Orthorhombic InAlTe3 from first principles

InAlTe3 was built from InAlS3 (Cmc21) by replacing S by Te.

Structure relaxed by r2SCAN+D3(BJ) in our DFT code. Relaxed separately: the hybrid HSE06+D3(BJ) (our DFT code).

Computing times, on virtual CPUs of a shared AMD EPYC server
Method | k-points | One run
r2SCAN+D3(BJ) (our DFT code) | 6×4×6 | 2.4 min on 1 CPU
r2SCAN+D3(BJ) (VASP) | 6×4×6 | not given
r2SCAN (GPAW) | 6×4×6 | not given
DD-r2SCANH+SOC (our DFT code) | 3×2×3 | 3.1 min on 6 CPUs
HSE06+D3(BJ) (our DFT code) | 4×3×4 | 2 min on 2 CPUs
One run is the wall time to compute the 10-atom cell from scratch, at fixed geometry with those k-points, plus any analysis of its bands, orbitals and charges, which differs between methods. One run of DD-r2SCANH+SOC (our DFT code) leaves out the run for its permittivity. Semilocal runs correct the energies, forces and stresses of HSE06+D3(BJ) (our DFT code) for a coarse k-mesh, and a single run's time leaves them out.

Spin-orbit coupling is left out of the properties listed below, though the crystal holds Te. HSE06+D3(BJ) (our DFT code): In tests on layered crystals, this functional made a layer's own lattice about 1% too small, and put the layers about 3% too close. The HSE06+D3(BJ) k-mesh is coarse, which can put its gap about 0.05 eV off.

The crystal is orthorhombic (Cmc21). Its primitive cell in JSON:
{"lattice_angstrom": [[4.2304, 0.0, 0.0], [0.0, 0.0, 6.9699], [2.1152, -10.9982, 0.0]], "species": ["Al", "Al", "Te", "Te", "Te", "Te", "Te", "Te", "In", "In"], "fractional": [[0.3806, 0.5623, 0.2388], [0.6194, 0.0623, 0.7612], [0.0618, 0.2033, 0.8765], [0.9382, 0.7033, 0.1235], [0.2761, 0.7483, 0.4479], [0.7239, 0.2483, 0.5521], [0.3986, 0.1949, 0.2027], [0.6014, 0.6949, 0.7973], [0.1639, 0.4927, 0.6722], [0.8361, 0.9927, 0.3278]]}

Property | Method and value
Band gap (eV) | r2SCAN+D3(BJ) gives 0.89, HSE06+D3(BJ) gives 1.03
Formation energy (eV/atom) | r2SCAN+D3(BJ) gives −0.447, HSE06+D3(BJ) gives −0.400
Volume per atom (Å³) | r2SCAN+D3(BJ) gives 32.43, HSE06+D3(BJ) gives 30.39
Bulk modulus (GPa) | HSE06+D3(BJ) gives 35

In r2SCAN+D3(BJ) the gap is indirect; the valence edge is mainly Te p; the conduction edge is mainly Te p and In s. rVV10 in our DFT code disagrees on the band gap, giving 0.28 eV. LDA in the program GPAW disagrees on the band gap, giving 0.42 eV.

At 0 K, r2SCAN+D3(BJ) finds no imaginary vibration at the zone centre, though the machine-learned potential SevenNet-l3i5+D3(BJ) finds almost no stiffness against one strain.